Relaxed structures: W3MoS4Te4

One point defect at a time was put into W3MoS4Te4: S vacancy (site 4 of 4); W vacancy (next to 2 Mo, 1 S and 5 Te); H interstitial. The perfect cell has 24 atoms. Its lattice was held, and the atoms relaxed.

A neutral S vacancy (site 4 of 4) in W3MoS4Te4 (Pm), 24-atom cell, relaxed in r2SCAN+D3(BJ):
23
Lattice="0 -6.5822 0 -6.106 3.2911 -0.003 -0.0059 -3.2911 -13.4001" pbc="T T T"
W -4.169 -4.937 -13.191
W -4.168 -1.646 -13.189
Mo -0.241 -6.595 -13.011
Mo -0.241 -3.278 -13.011
Te -2.661 -6.586 -11.483
Te -2.661 -3.287 -11.483
S -5.732 -1.646 -11.399
S -1.364 -1.646 -8.551
S -1.385 -4.937 -8.537
S -4.395 -3.289 -7.983
S -4.395 -0.003 -7.983
W -1.963 -6.587 -6.927
W -1.963 -3.286 -6.927
W -5.821 -4.937 -6.756
W -5.826 -1.646 -6.755
Te -3.469 -4.937 -5.165
Te -3.471 -1.646 -5.163
S -0.381 -6.583 -5.148
S -0.381 -3.29 -5.148
Te -4.777 -3.296 -1.814
Te -4.777 0.005 -1.814
Te -1.765 -4.937 -1.231
Te -1.718 -1.646 -1.22

A neutral S vacancy (site 4 of 4) in W3MoS4Te4 (Pm), 24-atom cell, relaxed in PBE+D3(BJ):
23
Lattice="0 -6.5409 0 -6.0981 3.2704 0.0025 0.0059 -3.2704 -12.9619" pbc="T T T"
W -4.153 -4.906 -12.752
W -4.137 -1.635 -12.757
Mo -0.231 -6.552 -12.576
Mo -0.231 -3.26 -12.576
Te -2.623 -6.547 -11.049
Te -2.623 -3.265 -11.049
S -5.693 -1.635 -10.952
S -1.374 -4.906 -8.314
S -1.349 -1.635 -8.332
S -4.371 -3.267 -7.75
S -4.371 -0.004 -7.75
W -1.975 -6.547 -6.702
W -1.975 -3.264 -6.702
W -5.799 -4.906 -6.522
W -5.805 -1.635 -6.519
S -0.396 -6.543 -4.911
Te -3.464 -4.906 -4.928
S -0.396 -3.268 -4.911
Te -3.467 -1.635 -4.925
Te -4.781 -3.277 -1.834
Te -4.781 0.006 -1.834
Te -1.763 -4.906 -1.259
Te -1.724 -1.635 -1.238

A neutral W vacancy (next to 2 Mo, 1 S and 5 Te) in W3MoS4Te4 (Pm), 24-atom cell, relaxed in r2SCAN+D3(BJ):
23
Lattice="0 -6.5822 0 -6.106 3.2911 -0.003 -0.0059 -3.2911 -13.4001" pbc="T T T"
W -4.098 -1.646 -13.089
Mo -0.222 -6.532 -12.937
Mo -0.222 -3.341 -12.937
Te -2.635 -6.439 -11.545
S -5.709 -4.937 -11.503
Te -2.635 -3.434 -11.545
S -5.643 -1.646 -11.316
S -1.451 -1.646 -8.552
S -1.451 -4.937 -8.537
S -4.464 -3.291 -7.989
S -4.464 0 -7.989
W -2.032 -6.585 -6.929
W -2.032 -3.288 -6.929
W -5.891 -4.937 -6.762
W -5.893 -1.646 -6.76
S -0.443 -6.582 -5.152
Te -3.541 -4.937 -5.158
S -0.443 -3.291 -5.152
Te -3.538 -1.646 -5.166
Te -4.677 -3.204 -1.646
Te -1.348 -1.646 -1.561
Te -4.677 -0.087 -1.646
Te -1.764 -4.937 -1.207

A neutral W vacancy (next to 2 Mo, 1 S and 5 Te) in W3MoS4Te4 (Pm), 24-atom cell, relaxed in PBE+D3(BJ):
23
Lattice="0 -6.5409 0 -6.0981 3.2704 0.0025 0.0059 -3.2704 -12.9619" pbc="T T T"
W -4.075 -1.635 -12.647
Mo -0.219 -6.496 -12.502
Mo -0.219 -3.315 -12.502
Te -2.621 -6.412 -11.11
S -5.649 -4.906 -11.061
Te -2.621 -3.399 -11.11
S -5.63 -1.635 -10.871
S -1.438 -4.906 -8.319
S -1.439 -1.635 -8.345
S -4.436 -3.269 -7.77
S -4.436 -0.001 -7.77
W -2.038 -6.547 -6.711
W -2.038 -3.264 -6.711
W -5.865 -4.906 -6.541
W -5.869 -1.635 -6.536
S -0.445 -6.542 -4.924
Te -3.534 -4.906 -4.926
S -0.445 -3.269 -4.924
Te -3.531 -1.635 -4.938
Te -4.663 -3.187 -1.658
Te -4.663 -0.084 -1.658
Te -1.398 -1.635 -1.555
Te -1.762 -4.906 -1.232

A neutral H interstitial in W3MoS4Te4 (Pm), 24-atom cell, relaxed in r2SCAN+D3(BJ):
25
Lattice="0 -6.5822 0 -6.106 3.2911 -0.003 -0.0059 -3.2911 -13.4001" pbc="T T T"
W -4.071 -5.003 -13.237
W -4.071 -1.469 -13.237
Mo -0.217 -3.236 -13.074
Mo -0.176 -6.527 -13.03
Te -2.601 -3.236 -11.566
Te -2.543 -6.527 -11.417
S -5.655 -4.899 -11.45
S -5.655 -1.573 -11.45
S -1.402 -4.877 -8.532
S -1.402 -1.595 -8.532
S -4.428 -3.236 -7.975
S -4.427 0.055 -7.977
W -1.995 -6.527 -6.926
W -1.996 -3.236 -6.915
W -5.855 -4.886 -6.746
W -5.855 -1.586 -6.746
Te -3.5 -4.883 -5.16
Te -3.5 -1.589 -5.16
S -0.419 -6.527 -5.148
S -0.411 -3.236 -5.133
Te -4.914 -3.236 -1.982
Te -4.677 0.055 -1.784
Te -1.72 -4.876 -1.306
Te -1.72 -1.596 -1.306
H -3.267 -3.236 -0.353

A neutral H interstitial in W3MoS4Te4 (Pm), 24-atom cell, relaxed in PBE+D3(BJ):
25
Lattice="0 -6.5409 0 -6.0981 3.2704 0.0025 0.0059 -3.2704 -12.9619" pbc="T T T"
W -4.041 -4.955 -12.798
W -4.041 -1.476 -12.798
Mo -0.17 -6.486 -12.598
Mo -0.202 -3.216 -12.633
Te -2.572 -3.216 -11.123
Te -2.513 -6.486 -10.992
S -5.62 -4.865 -11
S -5.62 -1.567 -11
S -1.39 -4.845 -8.313
S -1.39 -1.586 -8.313
S -4.411 -3.216 -7.748
S -4.411 0.055 -7.75
W -2.014 -6.486 -6.707
W -2.015 -3.216 -6.693
W -5.838 -4.856 -6.514
W -5.838 -1.575 -6.514
S -0.444 -6.486 -4.917
Te -3.5 -4.852 -4.928
S -0.432 -3.216 -4.9
Te -3.5 -1.579 -4.928
Te -4.902 -3.216 -1.984
Te -4.686 0.055 -1.808
Te -1.715 -4.853 -1.333
Te -1.715 -1.579 -1.333
H -3.23 -3.216 -0.362
